Relaxed structures: NbMoS4

In NbMoS4, one Nb atom in 4 was replaced by Sc, Ti or V. All runs used one cell of 24 atoms, in which the atoms and the lattice relaxed.

Sc substituting for Nb in NbMoS4 (P-6m2), 1 in 4, relaxed in PBE+D3(BJ) (VASP):
{"group": "P-6m2", "cell": {"a": 6.498, "c": 11.971}, "sites": [["Mo", "1d", "1/3", "2/3", 0.5], ["Mo", "3k", 0.3334, 0.1667, 0.5], ["Nb", "3j", 0.5058, 0.0117, 0], ["S", "2g", 0, 0, 0.3722], ["S", "2h", "1/3", "2/3", 0.1288], ["S", "6n", 0.0002, 0.5001, 0.3722], ["S", "6n", 0.341, 0.1705, 0.1349], ["Sc", "1a", 0, 0, 0]]}

Ti substituting for Nb in NbMoS4 (P-6m2), 1 in 4, spin-polarized, relaxed in PBE+D3(BJ) (VASP):
{"group": "P-6m2", "cell": {"a": 6.444, "c": 11.953}, "sites": [["Mo", "1d", "1/3", "2/3", 0.5], ["Mo", "3k", 0.3333, 0.1667, 0.5], ["Nb", "3j", 0.5029, 0.0058, 0], ["S", "2g", 0, 0, 0.3714], ["S", "2h", "1/3", "2/3", 0.1311], ["S", "6n", 0, 0.5, 0.3713], ["S", "6n", 0.3289, 0.1645, 0.1322], ["Ti", "1a", 0, 0, 0]]}

V substituting for Nb in NbMoS4 (P-6m2), 1 in 4, spin-polarized, relaxed in PBE+D3(BJ) (VASP):
{"group": "P-6m2", "cell": {"a": 6.41, "c": 11.925}, "sites": [["Mo", "1d", "1/3", "2/3", 0.5], ["Mo", "3k", 0.3333, 0.1667, 0.5], ["Nb", "3j", 0.5003, 0.0006, 0], ["S", "2g", 0, 0, 0.3707], ["S", "2h", "1/3", "2/3", 0.1336], ["S", "6n", 0.3229, 0.1615, 0.1304], ["S", "6n", 0.5, 0.0001, 0.3705], ["V", "1a", 0, 0, 0]]}
